Relaxed structures: MnO

Biaxial strain was applied to MnO in the (0001) plane. Positive strain is tensile. The atoms and the rest of the lattice relaxed, so that the only stress is the imposed one.

MnO (R-3m), spin-polarized, relaxed in PBEsol (VASP):
{"group": "R-3m", "cell": {"a": 3.146, "c": 7.284}, "sites": [["Mn", "3a", 0, 0, 0], ["O", "3b", 0, 0, 0.5]]}

MnO (R-3m), -0.5% biaxial strain in the (0001) plane, spin-polarized, relaxed in PBEsol (VASP):
{"group": "R-3m", "cell": {"a": 3.13, "c": 7.327}, "sites": [["Mn", "3a", 0, 0, 0], ["O", "3b", 0, 0, 0.5]]}

MnO (R-3m), -1% biaxial strain in the (0001) plane, spin-polarized, relaxed in PBEsol (VASP):
{"group": "R-3m", "cell": {"a": 3.114, "c": 7.37}, "sites": [["Mn", "3a", 0, 0, 0], ["O", "3b", 0, 0, 0.5]]}

MnO (R-3m), -1.5% biaxial strain in the (0001) plane, spin-polarized, relaxed in PBEsol (VASP):
{"group": "R-3m", "cell": {"a": 3.098, "c": 7.414}, "sites": [["Mn", "3a", 0, 0, 0], ["O", "3b", 0, 0, 0.5]]}

MnO (R-3m), -1.5% biaxial strain in the (0001) plane, other dimensions held, spin-polarized, relaxed in PBEsol (VASP):
{"group": "R-3m", "cell": {"a": 3.098, "c": 7.284}, "sites": [["Mn", "3a", 0, 0, 0], ["O", "3b", 0, 0, 0.5]]}
